LiAlPCl (P63mc)

The starting structure is that of ZnS (P6_3mc), with S replaced by equal parts of P and Cl and Zn replaced by equal parts of Li and Al in one ordered arrangement.

PBEsol: plane-wave DFT (Quantum ESPRESSO), gave the structure
PET-MAD-S 1.6: machine-learned potential, relaxed for itself

Computing times, on virtual CPUs of a shared server
Method | k-points | One run
PBEsol (Quantum ESPRESSO) | 10×10×3 | 2.8 min on 2 CPUs
r2SCAN (GPAW) | 10×10×3 | not given
HSE06 (VASP) | 5×5×2 | not given
PET-MAD-S 1.6 | n/a | under 1 s on 1 CPU
One run is the wall time to compute the 8-atom cell from scratch, at fixed geometry with those k-points, plus any analysis of its bands, orbitals and charges, which differs between methods.

A machine-learned potential finds that this structure, once disturbed, distorts and gains at least 432 meV per atom. The density of states is a broadened average over interpolated bands, and can be 20% or more from the value at the Fermi level itself. The formation energy's elemental references include orthorhombic P.

Property | Method and value
Formation energy (eV/atom) | PBEsol gives −0.239, PET-MAD-S 1.6 gives −0.348
Volume per atom (Å³) | PBEsol gives 22.49, PET-MAD-S 1.6 gives 23.04
Density of states at E_F (states/eV per atom) | PBEsol gives 0.41

It has no band gap in PBEsol, and the states at the Fermi level are mainly P p.

At 0 K, PET-MAD-S 1.6 finds it unstable, with imaginary vibration at the zone centre (down to 129i cm⁻¹).

Hexagonal, P63mc (No. 186), with a = 4.122 Å, c = 12.229 Å
Li 2a (0, 0, 0.4641)
Al 2b (1/3, 2/3, 0.2758)
P 2b (1/3, 2/3, 0.4520)
Cl 2a (0, 0, 0.1832)